Computed properties of Sb2STe2 (P2/m)

This crystal was built from Sb2SeTe2 (P2/m; itself made from Sb2Te3 by substitution) by replacing Se by S.

Method
Structure relaxed by rev-vdW-DF2 in the program VASP. Relaxed separately: the hybrid HSE06+D3(BJ) (VASP) and the machine-learned potential PET-OMat-S+D3(BJ).

Computing times, on virtual CPUs of a shared Intel Xeon server
Method | k-points | One run
rev-vdW-DF2 (VASP) | 3×6×2 | 1.7 min on 1 CPU
r2SCAN+D3(BJ) (VASP) | 3×6×2 | 3.5 min on 1 CPU
SCAN0 (VASP) | 2×3×1 | 2.4 min on 1 CPU
HSE06+D3(BJ) (VASP) | 2×5×2 | 2.4 min on 16 CPUs
PET-OMat-S+D3(BJ) | n/a | under 1 s on 1 CPU
One run is the wall time to compute the 10-atom cell from scratch, at fixed geometry with those k-points, plus any analysis of its bands, orbitals and charges, which differs between methods. Semilocal runs correct the energies, forces and stresses of HSE06+D3(BJ) (VASP) for a coarse k-mesh, and a single run's time leaves them out.

Spin-orbit coupling is left out of the properties listed below, though the crystal holds Sb and Te. The formation energy's elemental references include the S8 molecule. HSE06+D3(BJ) (VASP): In tests on layered crystals, this functional made a layer's own lattice about 1% too small, and put the layers about 3% too close. The HSE06+D3(BJ) k-mesh is coarse, which can put its gap about 0.1 eV off.

Structure
The crystal is monoclinic (P2/m). Its primitive cell in fractional coordinates:
a, b, c = 7.182, 4.179, 10.263 Å; α, β, γ = 90°, 100.79°, 90°
S 0.76 0 0.3342
S 0.24 0 0.6658
Sb 0.6012 0 0.7918
Sb 0.3988 0 0.2082
Sb 0.118 0.5 0.799
Sb 0.882 0.5 0.201
Te 0 0 0
Te 0.2699 0.5 0.3825
Te 0.7301 0.5 0.6175
Te 0.5 0.5 0

Properties
Property | Method and value
Band gap (eV) | rev-vdW-DF2 gives 0.04, HSE06+D3(BJ) gives 0.20
Formation energy (eV/atom) | rev-vdW-DF2 gives −0.165, HSE06+D3(BJ) gives −0.153, PET-OMat-S+D3(BJ) gives −0.170
Volume per atom (Å³) | rev-vdW-DF2 gives 30.26, HSE06+D3(BJ) gives 27.98, PET-OMat-S+D3(BJ) gives 29.05
Bulk modulus (GPa) | rev-vdW-DF2 gives 29, PET-OMat-S+D3(BJ) gives 33

Experiment
A sample of this composition has been made, with a cell that fits R-3m (quoted by Aliyev et al., 2024).

Stability
At 0 K, rev-vdW-DF2 finds no imaginary vibration at the zone centre, though r2SCAN+D3(BJ) in the program VASP finds it unstable, with imaginary vibration at the zone centre (down to 52i cm⁻¹).